Computed properties of Sc2In2AlGaN6 (Cm)

This crystal was derived from ScInAlN3 (Cm; itself made from ScN by substitution) by replacing 50% of the Al by Ga in an ordered pattern.

We optimised the atoms and lattice with plane-wave PBEsol in VASP, keeping the symmetry. We then ran mBJ (VASP) on the result. For comparison we relaxed it with the machine-learned potential PET-MAD-S 1.6+D3(BJ).

Computing times, on virtual CPUs of a shared server
Method | k-points | One run
PBEsol (VASP) | 9×5×9 | 3.4 min on 8 CPUs
mBJ (VASP) | 9×5×9 | 13 min on 8 CPUs
PET-MAD-S 1.6+D3(BJ) | n/a | under 1 s on 1 CPU
One run is the wall time to compute the 12-atom cell from scratch, at fixed geometry with those k-points, plus any analysis of its bands, orbitals and charges, which differs between methods.

A machine-learned potential finds that this structure, once disturbed, distorts and gains at least 5 meV per atom.

The crystal is monoclinic, Cm (No. 8), with a = 16.228 Å, b = 3.130 Å, c = 5.518 Å, β = 108.8°. Its sites are N 2a (0.0804, 0, 0.419), 2a (0.5896, 0, 0.976), 2a (0.7441, 0, 0.723), 2a (0.9280, 0, 0.573), 2a (0.2459, 0, 0.261), 2a (0.4145, 0, 0.088); Ga 2a (0.4963, 0, 0.461); Al 2a (0.6696, 0, 0.338); Sc 2a (0.0043, 0, 0.002), 2a (0.8305, 0, 0.166); In 2a (0.1608, 0, 0.829), 2a (0.3359, 0, 0.665).

Property | Method and value
Band gap (eV) | PBEsol gives 1.22, mBJ gives 2.28
Formation energy (eV/atom) | PBEsol gives −0.804, PET-MAD-S 1.6+D3(BJ) gives −0.978
Volume per atom (Å³) | PBEsol gives 11.05, PET-MAD-S 1.6+D3(BJ) gives 10.88
Harmonic-mean electron mass (m_e) | PBEsol gives 0.180, mBJ gives 0.273
Harmonic-mean hole mass (m_e) | PBEsol gives 0.74, mBJ gives 0.81

In PBEsol the gap is indirect; the valence edge is mainly N p.

At 0 K, PET-MAD-S 1.6+D3(BJ) finds it unstable, with imaginary vibration at the zone centre (down to 104i cm⁻¹).